Relaxed structures: WMoSe2Te2

Biaxial strain was applied to WMoSe2Te2 in the (0001) plane. Positive strain is tensile. The atoms and the rest of the lattice relaxed, so that the only stress is the imposed one.

WMoSe2Te2 (P3m1), -1.5% biaxial strain in the (0001) plane, relaxed in rev-vdW-DF2 (VASP):
{"group": "P3m1", "cell": {"a": 3.366, "c": 13.691}, "sites": [["Mo", "1b", "1/3", "2/3", 0.2651], ["Se", "1b", "1/3", "2/3", 0.6143], ["Se", "1c", "2/3", "1/3", 0.385], ["Te", "1b", "1/3", "2/3", 0.874], ["Te", "1c", "2/3", "1/3", 0.1268], ["W", "1c", "2/3", "1/3", 0.735]]}

WMoSe2Te2 (P3m1), +1.5% biaxial strain in the (0001) plane, relaxed in rev-vdW-DF2 (VASP):
{"group": "P3m1", "cell": {"a": 3.469, "c": 13.495}, "sites": [["Mo", "1b", "1/3", "2/3", 0.2649], ["Se", "1b", "1/3", "2/3", 0.6154], ["Se", "1c", "2/3", "1/3", 0.384], ["Te", "1b", "1/3", "2/3", 0.8729], ["Te", "1c", "2/3", "1/3", 0.1277], ["W", "1c", "2/3", "1/3", 0.7351]]}

WMoSe2Te2 (P3m1), +3% biaxial strain in the (0001) plane, relaxed in rev-vdW-DF2 (VASP):
{"group": "P3m1", "cell": {"a": 3.52, "c": 13.402}, "sites": [["Mo", "1b", "1/3", "2/3", 0.265], ["Se", "1b", "1/3", "2/3", 0.6158], ["Se", "1c", "2/3", "1/3", 0.3837], ["Te", "1b", "1/3", "2/3", 0.8723], ["Te", "1c", "2/3", "1/3", 0.1282], ["W", "1c", "2/3", "1/3", 0.735]]}

WMoSe2Te2 (P3m1), +3% biaxial strain in the (0001) plane, other dimensions held, relaxed in rev-vdW-DF2 (VASP):
{"group": "P3m1", "cell": {"a": 3.52, "c": 13.593}, "sites": [["Mo", "1b", "1/3", "2/3", 0.2651], ["Se", "1b", "1/3", "2/3", 0.6173], ["Se", "1c", "2/3", "1/3", 0.3822], ["Te", "1b", "1/3", "2/3", 0.8704], ["Te", "1c", "2/3", "1/3", 0.1301], ["W", "1c", "2/3", "1/3", 0.7349]]}
